Relaxed structures: GeSe

A uniaxial stress strained a sheet of GeSe in its plane, at right angles to a shortest lattice vector. Positive strain is tensile. The atoms and the rest of the lattice relaxed, so that the only stress is the imposed one.

A sheet of GeSe, relaxed in PBE (Quantum ESPRESSO):
2
Lattice="3.1772 -1.8344 0 0 3.6687 0 0 0 14.3716" pbc="T T F"
Ge 0 0 6.464
Se 1.059 1.834 7.908

A sheet of GeSe, -1.6% uniaxial strain in its plane, at right angles to a shortest lattice vector, relaxed in PBE (Quantum ESPRESSO):
2
Lattice="3.1264 -1.8412 0 0 3.6824 0 0 0 14.3716" pbc="T T F"
Ge 0.004 0 6.46
Se 1.038 1.841 7.912

A sheet of GeSe, -0.8% uniaxial strain in its plane, at right angles to a shortest lattice vector, relaxed in PBE (Quantum ESPRESSO):
2
Lattice="3.1519 -1.8376 0 0 3.6753 0 0 0 14.3716" pbc="T T F"
Ge 0.002 0 6.462
Se 1.049 1.838 7.91

A sheet of GeSe, +0.8% uniaxial strain in its plane, at right angles to a shortest lattice vector, relaxed in PBE (Quantum ESPRESSO):
2
Lattice="3.2027 -1.8314 0 0 3.6628 0 0 0 14.3716" pbc="T T F"
Ge 3.201 1.831 6.466
Se 1.069 1.831 7.906

A sheet of GeSe, +1.6% uniaxial strain in its plane, at right angles to a shortest lattice vector, relaxed in PBE (Quantum ESPRESSO):
2
Lattice="3.2281 -1.8287 0 0 3.6575 0 0 0 14.3716" pbc="T T F"
Ge 3.225 1.829 6.468
Se 1.079 1.829 7.904

A sheet of GeSe, +1.6% uniaxial strain in its plane, at right angles to a shortest lattice vector, other dimensions held, relaxed in PBE (Quantum ESPRESSO):
2
Lattice="3.2281 -1.8344 0 0 3.6688 0 0 0 14.3716" pbc="T T F"
Ge 3.225 1.834 6.469
Se 1.079 1.834 7.903
